Relaxed structures: In2Ga3Sb5

In In2Ga3Sb5, every Sb atom was replaced by N or As. Each began in the structure of In2Ga3Sb5, and the atoms and the lattice relaxed within its symmetry.

In2Ga3Sb5 (I-4m2), relaxed in AM05 (VASP):
{"group": "I-4m2", "cell": {"a": 4.452, "c": 31.479}, "sites": [["Ga", "2a", 0, 0, 0], ["Ga", "4e", 0, 0, 0.4051], ["In", "4e", 0, 0, 0.1962], ["Sb", "2c", 0, 0.5, 0.25], ["Sb", "4f", 0, 0.5, 0.0474], ["Sb", "4f", 0, 0.5, 0.6421]]}

In2Ga3Sb5 (I-4m2), relaxed in BEEF-vdW (VASP):
{"group": "I-4m2", "cell": {"a": 4.551, "c": 32.162}, "sites": [["Ga", "2b", 0, 0, 0.5], ["Ga", "4e", 0, 0, 0.0949], ["In", "4e", 0, 0, 0.3038], ["Sb", "2d", 0, 0.5, 0.75], ["Sb", "4f", 0, 0.5, 0.1421], ["Sb", "4f", 0, 0.5, 0.5474]]}

In2Ga3Sb5 (I-4m2), relaxed in r2SCAN+D3(BJ) (our DFT code):
{"group": "I-4m2", "cell": {"a": 4.431, "c": 31.408}, "sites": [["Ga", "2b", 0, 0, 0.5], ["Ga", "4e", 0, 0, 0.0947], ["In", "4e", 0, 0, 0.3039], ["Sb", "2d", 0, 0.5, 0.75], ["Sb", "4f", 0, 0.5, 0.1418], ["Sb", "4f", 0, 0.5, 0.5473]]}

In2Ga3Sb5 (I-4m2), relaxed in r2SCANh (our DFT code):
{"group": "I-4m2", "cell": {"a": 4.435, "c": 31.554}, "sites": [["Ga", "2b", 0, 0, 0.5], ["Ga", "4e", 0, 0, 0.0949], ["In", "4e", 0, 0, 0.3038], ["Sb", "2d", 0, 0.5, 0.75], ["Sb", "4f", 0, 0.5, 0.142], ["Sb", "4f", 0, 0.5, 0.5474]]}

In2Ga3N5 (I-4m2), relaxed in r2SCAN (our DFT code):
{"group": "I-4m2", "cell": {"a": 3.308, "c": 23.66}, "sites": [["Ga", "2a", 0, 0, 0], ["Ga", "4e", 0, 0, 0.4092], ["In", "4e", 0, 0, 0.1931], ["N", "2c", 0, 0.5, 0.25], ["N", "4f", 0, 0.5, 0.0453], ["N", "4f", 0, 0.5, 0.6358]]}

In2Ga3N5 (I-4m2), relaxed in PBEsol (our DFT code):
{"group": "I-4m2", "cell": {"a": 3.306, "c": 23.627}, "sites": [["Ga", "2b", 0, 0, 0.5], ["Ga", "4e", 0, 0, 0.091], ["In", "4e", 0, 0, 0.3067], ["N", "2d", 0, 0.5, 0.75], ["N", "4f", 0, 0.5, 0.136], ["N", "4f", 0, 0.5, 0.5454]]}

In2Ga3N5 (I-4m2), relaxed in AM05 (VASP):
{"group": "I-4m2", "cell": {"a": 3.304, "c": 23.625}, "sites": [["Ga", "2a", 0, 0, 0], ["Ga", "4e", 0, 0, 0.4091], ["In", "4e", 0, 0, 0.1932], ["N", "2c", 0, 0.5, 0.25], ["N", "4f", 0, 0.5, 0.0454], ["N", "4f", 0, 0.5, 0.6359]]}

In2Ga3N5 (I-4m2), relaxed in BEEF-vdW (VASP):
{"group": "I-4m2", "cell": {"a": 3.357, "c": 24.018}, "sites": [["Ga", "2b", 0, 0, 0.5], ["Ga", "4e", 0, 0, 0.091], ["In", "4e", 0, 0, 0.3067], ["N", "2d", 0, 0.5, 0.75], ["N", "4f", 0, 0.5, 0.1361], ["N", "4f", 0, 0.5, 0.5455]]}

In2Ga3N5 (I-4m2), relaxed in r2SCAN+D3(BJ) (our DFT code):
{"group": "I-4m2", "cell": {"a": 3.299, "c": 23.596}, "sites": [["Ga", "2a", 0, 0, 0], ["Ga", "4e", 0, 0, 0.4093], ["In", "4e", 0, 0, 0.1931], ["N", "2c", 0, 0.5, 0.25], ["N", "4f", 0, 0.5, 0.0453], ["N", "4f", 0, 0.5, 0.6357]]}

In2Ga3N5 (I-4m2), relaxed in r2SCANh (our DFT code):
{"group": "I-4m2", "cell": {"a": 3.299, "c": 23.587}, "sites": [["Ga", "2b", 0, 0, 0.5], ["Ga", "4e", 0, 0, 0.0908], ["In", "4e", 0, 0, 0.3068], ["N", "2d", 0, 0.5, 0.75], ["N", "4f", 0, 0.5, 0.1359], ["N", "4f", 0, 0.5, 0.5454]]}

In2Ga3As5 (I-4m2), relaxed in r2SCAN (our DFT code):
{"group": "I-4m2", "cell": {"a": 4.126, "c": 29.331}, "sites": [["As", "2d", 0, 0.5, 0.75], ["As", "4f", 0, 0.5, 0.1407], ["As", "4f", 0, 0.5, 0.547], ["Ga", "2b", 0, 0, 0.5], ["Ga", "4e", 0, 0, 0.0941], ["In", "4e", 0, 0, 0.3044]]}

In2Ga3As5 (I-4m2), relaxed in PBEsol (our DFT code):
{"group": "I-4m2", "cell": {"a": 4.12, "c": 29.226}, "sites": [["As", "2d", 0, 0.5, 0.75], ["As", "4f", 0, 0.5, 0.1408], ["As", "4f", 0, 0.5, 0.5471], ["Ga", "2b", 0, 0, 0.5], ["Ga", "4e", 0, 0, 0.0942], ["In", "4e", 0, 0, 0.3044]]}

In2Ga3As5 (I-4m2), relaxed in BEEF-vdW (VASP):
{"group": "I-4m2", "cell": {"a": 4.213, "c": 29.886}, "sites": [["As", "2d", 0, 0.5, 0.75], ["As", "4f", 0, 0.5, 0.141], ["As", "4f", 0, 0.5, 0.5471], ["Ga", "2b", 0, 0, 0.5], ["Ga", "4e", 0, 0, 0.0943], ["In", "4e", 0, 0, 0.3043]]}

In2Ga3As5 (I-4m2), relaxed in r2SCANh (our DFT code):
{"group": "I-4m2", "cell": {"a": 4.111, "c": 29.315}, "sites": [["As", "2d", 0, 0.5, 0.75], ["As", "4f", 0, 0.5, 0.1408], ["As", "4f", 0, 0.5, 0.5471], ["Ga", "2b", 0, 0, 0.5], ["Ga", "4e", 0, 0, 0.0942], ["In", "4e", 0, 0, 0.3044]]}

In2Ga3As5 (I-4m2), relaxed in HSE06 (our DFT code):
{"group": "I-4m2", "cell": {"a": 4.13, "c": 29.41}, "sites": [["As", "2d", 0, 0.5, 0.75], ["As", "4f", 0, 0.5, 0.1412], ["As", "4f", 0, 0.5, 0.5472], ["Ga", "2b", 0, 0, 0.5], ["Ga", "4e", 0, 0, 0.0944], ["In", "4e", 0, 0, 0.3042]]}

In2Ga3As5 (I-4m2), held on the lattice of In2Ga3Sb5, relaxed in r2SCAN (our DFT code):
{"group": "I-4m2", "cell": {"a": 4.455, "c": 31.565}, "sites": [["As", "2d", 0, 0.5, 0.75], ["As", "4f", 0, 0.5, 0.1422], ["As", "4f", 0, 0.5, 0.5474], ["Ga", "2b", 0, 0, 0.5], ["Ga", "4e", 0, 0, 0.095], ["In", "4e", 0, 0, 0.3037]]}

In2Ga3As5 (I-4m2), held on the lattice of In2Ga3Sb5, relaxed in PBEsol (our DFT code):
{"group": "I-4m2", "cell": {"a": 4.439, "c": 31.374}, "sites": [["As", "2d", 0, 0.5, 0.75], ["As", "4f", 0, 0.5, 0.1422], ["As", "4f", 0, 0.5, 0.5475], ["Ga", "2b", 0, 0, 0.5], ["Ga", "4e", 0, 0, 0.095], ["In", "4e", 0, 0, 0.3037]]}

In2Ga3As5 (I-4m2), held on the lattice of In2Ga3Sb5, relaxed in BEEF-vdW (VASP):
{"group": "I-4m2", "cell": {"a": 4.551, "c": 32.163}, "sites": [["As", "2c", 0, 0.5, 0.25], ["As", "4f", 0, 0.5, 0.0475], ["As", "4f", 0, 0.5, 0.6425], ["Ga", "2a", 0, 0, 0], ["Ga", "4e", 0, 0, 0.4049], ["In", "4e", 0, 0, 0.1964]]}

In2Ga3As5 (I-4m2), held on the lattice of In2Ga3Sb5, relaxed in HSE06 (our DFT code):
{"group": "I-4m2", "cell": {"a": 4.45, "c": 31.632}, "sites": [["As", "2d", 0, 0.5, 0.75], ["As", "4f", 0, 0.5, 0.1426], ["As", "4f", 0, 0.5, 0.5476], ["Ga", "2b", 0, 0, 0.5], ["Ga", "4e", 0, 0, 0.0952], ["In", "4e", 0, 0, 0.3036]]}
